Monoclinic KRbSrCd2S4 from first principles

KRbSrCd2S4 was modelled from Rb2SrCd2S4 (C2/m) by replacing 50% of the Rb by K in an ordered pattern.

How was it computed?
The geometry is from r2SCAN (our DFT code, 500 eV cutoff) under symmetry constraints. Single-point runs followed with the hybrid HSE06 (VASP). Values from PBEsol (our DFT code) follow a separate relaxation.

Computing times, on virtual CPUs of a shared Intel Xeon server
Method | k-points | One run
r2SCAN (our DFT code) | 6×3×6 | 3.4 min on 1 CPU
PBEsol (our DFT code) | 6×3×6 | 2.3 min on 1 CPU
r2SCAN+D3(BJ)-ATM (our DFT code) | 6×3×6 | 1.9 min on 1 CPU
HSE06 (VASP) | 3×2×3 | not given
DSH (VASP) | 3×2×3 | not given
One run is the wall time to compute the 9-atom cell from scratch, at fixed geometry with those k-points, plus any analysis of its bands, orbitals and charges, which differs between methods. One run of DSH (VASP) leaves out the run for its permittivity.

The formation energy's elemental references include the S8 molecule.

Where are the atoms?
data_KRbSrCd2S4
_symmetry_space_group_name_H-M 'Cm'
_symmetry_Int_Tables_number 8
_cell_length_a 16.178
_cell_length_b 4.244
_cell_length_c 7.919
_cell_angle_alpha 90
_cell_angle_beta 110.02
_cell_angle_gamma 90
loop_
_atom_site_label
_atom_site_fract_x
_atom_site_fract_y
_atom_site_fract_z
S1 0.7914 0 0.8196
S2 0.2078 0 0.1803
S3 0.5187 0 0.7561
S4 0.4777 0 0.2451
K1 0.8833 0 0.457
Rb1 0.1253 0 0.5425
Sr1 0.9984 0 0
Cd1 0.6696 0 0.9778
Cd2 0.3279 0 0.0215

What does the calculation predict?
Property | r2SCAN | HSE06 | PBEsol
Band gap (eV) | 2.15 | 2.73 | 1.65
Formation energy (eV/atom) | −1.393 | n/a | −1.188
Volume per atom (Å³) | 28.38 | n/a | 27.34
Mean static permittivity | 10.2 | n/a | 11.1
Bulk modulus (GPa) | n/a | n/a | 26
Harmonic-mean electron mass (m_e) | 0.304 | n/a | 0.268

In r2SCAN the gap is nearly direct; the valence edge is mainly S p. The hybrid DSH in the program VASP disagrees on the band gap, giving 3.67 eV.

What is known of its stability?
At 0 K, r2SCAN finds no imaginary vibration at the zone centre.